Relaxed structures: HfTiO4

One point defect at a time was put into HfTiO4: O vacancy (site 4 of 4); Hf-on-Ti antisite; Hf vacancy. The perfect cell has 24 atoms. Its lattice was held, and the atoms relaxed.

HfTiO4 (P21), relaxed in r2SCAN (VASP):
{"group": "P2_1", "cell": {"a": 4.846, "b": 4.942, "c": 5.098, "beta": 90.08}, "sites": [["Hf", "2a", 0.2652, 0.242, 0.466], ["O", "2a", 0.0485, 0.3722, 0.126], ["O", "2a", 0.0936, 0.8588, 0.3676], ["O", "2a", 0.4481, 0.5004, 0.7769], ["O", "2a", 0.4691, 0.9981, 0.7413], ["Ti", "2a", 0.2733, 0.7545, 0.0302]]}

A neutral O vacancy (site 4 of 4) in HfTiO4 (P21), 24-atom cell, relaxed in r2SCAN (VASP):
23
Lattice="-4.8464 4.942 0.0033 -4.8464 -4.942 0.0033 4.843 0 5.0947" pbc="T T T"
Ti -8.342 1.249 0.136
Ti -3.545 1.244 0.201
O -4.57 -0.584 0.624
O -4.584 4.307 0.62
O -2.157 -2.467 1.133
O -2.196 2.462 1.164
O -7.119 -0.014 1.292
O -2.288 -0.005 1.394
O -4.376 -3.174 1.878
O -4.438 1.801 1.868
Hf -3.594 -1.309 2.317
Hf -3.565 3.657 2.388
Hf -1.244 1.19 2.71
Hf -1.311 -3.717 2.756
O -5.28 -0.689 3.225
O -0.477 -0.671 3.224
O -2.593 -2.383 3.791
O -2.603 2.343 3.766
O 2.184 -0.009 3.963
O -0.254 -3.13 4.446
O -0.235 1.872 4.456
Ti -1.28 3.695 4.943
Ti -1.336 -1.201 4.976

A neutral O vacancy (site 4 of 4) in HfTiO4 (P21), 24-atom cell, relaxed in PBEsol (VASP):
23
Lattice="-4.8299 4.9218 0.0032 -4.8299 -4.9218 0.0032 4.8266 0 5.0738" pbc="T T T"
Ti -3.493 -3.67 0.145
Ti -3.524 1.26 0.19
O -4.544 -0.601 0.612
O -4.556 4.289 0.606
O -2.142 -2.457 1.142
O -2.173 2.455 1.171
O -7.081 -0.013 1.264
O -2.26 -0.005 1.353
O -4.343 -3.173 1.884
O -4.406 1.777 1.864
Hf -3.571 -1.285 2.309
Hf -3.549 3.651 2.369
Hf -1.312 -3.696 2.744
Hf -1.247 1.192 2.707
O -5.278 -0.694 3.207
O -0.494 -0.689 3.201
O -2.601 -2.379 3.799
O -2.609 2.334 3.768
O 2.161 -0.007 3.93
O -0.267 -3.119 4.443
O -0.247 1.852 4.446
Ti -1.292 3.697 4.924
Ti -1.322 -1.195 4.955

A neutral Hf-on-Ti antisite in HfTiO4 (P21), 24-atom cell, relaxed in r2SCAN (VASP):
24
Lattice="-4.8464 4.942 0.0033 -4.8464 -4.942 0.0033 4.843 0 5.0947" pbc="T T T"
Ti -3.535 1.256 0.148
Hf -3.507 -3.707 0.16
O -4.594 -0.661 0.632
O -4.603 4.316 0.654
O -2.192 2.464 1.133
O -2.137 -2.442 1.185
O -7.098 -0.032 1.346
O -2.257 -0.003 1.291
O -4.426 -3.116 1.917
O -4.381 1.737 1.898
Hf -3.56 -1.241 2.378
Hf -3.546 3.644 2.374
Hf -1.31 -3.728 2.735
Hf -1.281 1.188 2.711
O -0.427 -0.689 3.2
O -5.274 -0.653 3.267
O -2.653 -2.494 3.78
O -2.558 2.468 3.773
O -2.627 -0.045 3.913
O 2.167 -0.009 3.953
O -0.35 -3.018 4.433
O -0.279 1.826 4.489
Ti -1.288 -1.274 4.905
Ti -1.327 3.739 4.944

A neutral Hf-on-Ti antisite in HfTiO4 (P21), 24-atom cell, relaxed in PBEsol (VASP):
24
Lattice="-4.8299 4.9218 0.0032 -4.8299 -4.9218 0.0032 4.8266 0 5.0738" pbc="T T T"
Ti -3.521 1.259 0.147
Hf -3.494 -3.685 0.161
O -4.569 -0.666 0.62
O -4.579 4.293 0.645
O -2.177 2.451 1.137
O -2.121 -2.431 1.189
O -7.056 -0.039 1.323
O -2.237 -0.004 1.267
O -4.394 -3.113 1.923
O -4.352 1.716 1.898
Hf -3.544 -1.227 2.361
Hf -3.531 3.635 2.36
Hf -1.311 -3.704 2.73
Hf -1.281 1.19 2.702
O -5.268 -0.658 3.25
O -0.442 -0.699 3.18
O -2.656 -2.48 3.781
O -2.554 2.462 3.768
O -2.625 -0.044 3.888
O 2.149 -0.007 3.925
O -0.361 -3.01 4.426
O -0.287 1.811 4.479
Ti -1.291 -1.256 4.886
Ti 3.504 -1.188 4.917

A neutral Hf vacancy in HfTiO4 (P21), 24-atom cell, spin-polarized, relaxed in r2SCAN (VASP):
23
Lattice="-4.8464 4.942 0.0033 -4.8464 -4.942 0.0033 4.843 0 5.0947" pbc="T T T"
Ti -8.203 1.334 0.126
Ti -3.413 1.276 0.232
O -4.701 -0.304 0.445
O 0.334 -0.34 0.72
O -2.17 -2.544 1.107
O -2.166 0.049 1.088
O -2.115 2.477 1.29
O -6.929 -0.05 1.39
O 0.414 0.754 1.732
O -4.425 1.868 1.795
Hf -3.536 3.705 2.415
Hf -1.461 0.972 2.722
Hf -1.281 -3.59 2.772
O -0.606 -0.947 3.158
O -5.369 -0.454 3.484
O -2.559 2.481 3.76
O 1.949 -0.019 3.915
O -2.616 -2.543 3.978
O -2.576 0.052 4.087
O -0.169 1.969 4.255
O -0.151 -2.924 4.588
Ti 3.363 -1.14 4.816
Ti -1.408 -1.29 4.962
